Relaxed structures: ZnTe

Biaxial strain was applied to ZnTe in the (0001) plane. Positive strain is tensile. The atoms and the rest of the lattice relaxed, so that the only stress is the imposed one.

ZnTe (P6422), +0.75% biaxial strain in the (0001) plane, relaxed in PBEsol (VASP):
{"group": "P6_422", "cell": {"a": 4.298, "c": 9.513}, "sites": [["Te", "3d", 0, 0.5, "5/6"], ["Zn", "3c", 0, 0.5, "1/3"]]}

ZnTe (P6422), +0.75% biaxial strain in the (0001) plane, relaxed in r2SCAN (GPAW):
{"group": "P6_422", "cell": {"a": 4.318, "c": 9.628}, "sites": [["Te", "3d", 0, 0.5, "5/6"], ["Zn", "3c", 0, 0.5, "1/3"]]}

ZnTe (P6422), +0.75% biaxial strain in the (0001) plane, relaxed in LDA (CP2K):
{"group": "P6_422", "cell": {"a": 4.27, "c": 9.461}, "sites": [["Te", "3d", 0, 0.5, "5/6"], ["Zn", "3c", 0, 0.5, "1/3"]]}

ZnTe (P6422), +1.5% biaxial strain in the (0001) plane, relaxed in PBEsol (VASP):
{"group": "P6_422", "cell": {"a": 4.33, "c": 9.451}, "sites": [["Te", "3d", 0, 0.5, "5/6"], ["Zn", "3c", 0, 0.5, "1/3"]]}

ZnTe (P6422), +1.5% biaxial strain in the (0001) plane, relaxed in r2SCAN (GPAW):
{"group": "P6_422", "cell": {"a": 4.35, "c": 9.574}, "sites": [["Te", "3d", 0, 0.5, "5/6"], ["Zn", "3c", 0, 0.5, "1/3"]]}

ZnTe (P6422), +1.5% biaxial strain in the (0001) plane, relaxed in LDA (CP2K):
{"group": "P6_422", "cell": {"a": 4.302, "c": 9.401}, "sites": [["Te", "3d", 0, 0.5, "5/6"], ["Zn", "3c", 0, 0.5, "1/3"]]}

ZnTe (P6422), +2.25% biaxial strain in the (0001) plane, relaxed in PBEsol (VASP):
{"group": "P6_422", "cell": {"a": 4.362, "c": 9.39}, "sites": [["Te", "3d", 0, 0.5, "5/6"], ["Zn", "3c", 0, 0.5, "1/3"]]}

ZnTe (P6422), +2.25% biaxial strain in the (0001) plane, relaxed in PBE (Quantum ESPRESSO):
{"group": "P6_422", "cell": {"a": 4.446, "c": 9.589}, "sites": [["Te", "3d", 0, 0.5, "5/6"], ["Zn", "3c", 0, 0.5, "1/3"]]}

ZnTe (P6422), +2.25% biaxial strain in the (0001) plane, relaxed in r2SCAN (GPAW):
{"group": "P6_422", "cell": {"a": 4.382, "c": 9.52}, "sites": [["Te", "3d", 0, 0.5, "5/6"], ["Zn", "3c", 0, 0.5, "1/3"]]}

ZnTe (P6422), +2.25% biaxial strain in the (0001) plane, relaxed in LDA (CP2K):
{"group": "P6_422", "cell": {"a": 4.334, "c": 9.342}, "sites": [["Te", "3d", 0, 0.5, "5/6"], ["Zn", "3c", 0, 0.5, "1/3"]]}

ZnTe (P6422), +2.25% biaxial strain in the (0001) plane, other dimensions held, relaxed in PBEsol (VASP):
{"group": "P6_422", "cell": {"a": 4.362, "c": 9.575}, "sites": [["Te", "3d", 0, 0.5, "5/6"], ["Zn", "3c", 0, 0.5, "1/3"]]}

ZnTe (P6422), +2.25% biaxial strain in the (0001) plane, other dimensions held, relaxed in r2SCAN (GPAW):
{"group": "P6_422", "cell": {"a": 4.382, "c": 9.683}, "sites": [["Te", "3d", 0, 0.5, "5/6"], ["Zn", "3c", 0, 0.5, "1/3"]]}

ZnTe (P6422), +2.25% biaxial strain in the (0001) plane, other dimensions held, relaxed in LDA (CP2K):
{"group": "P6_422", "cell": {"a": 4.334, "c": 9.522}, "sites": [["Te", "3d", 0, 0.5, "5/6"], ["Zn", "3c", 0, 0.5, "1/3"]]}
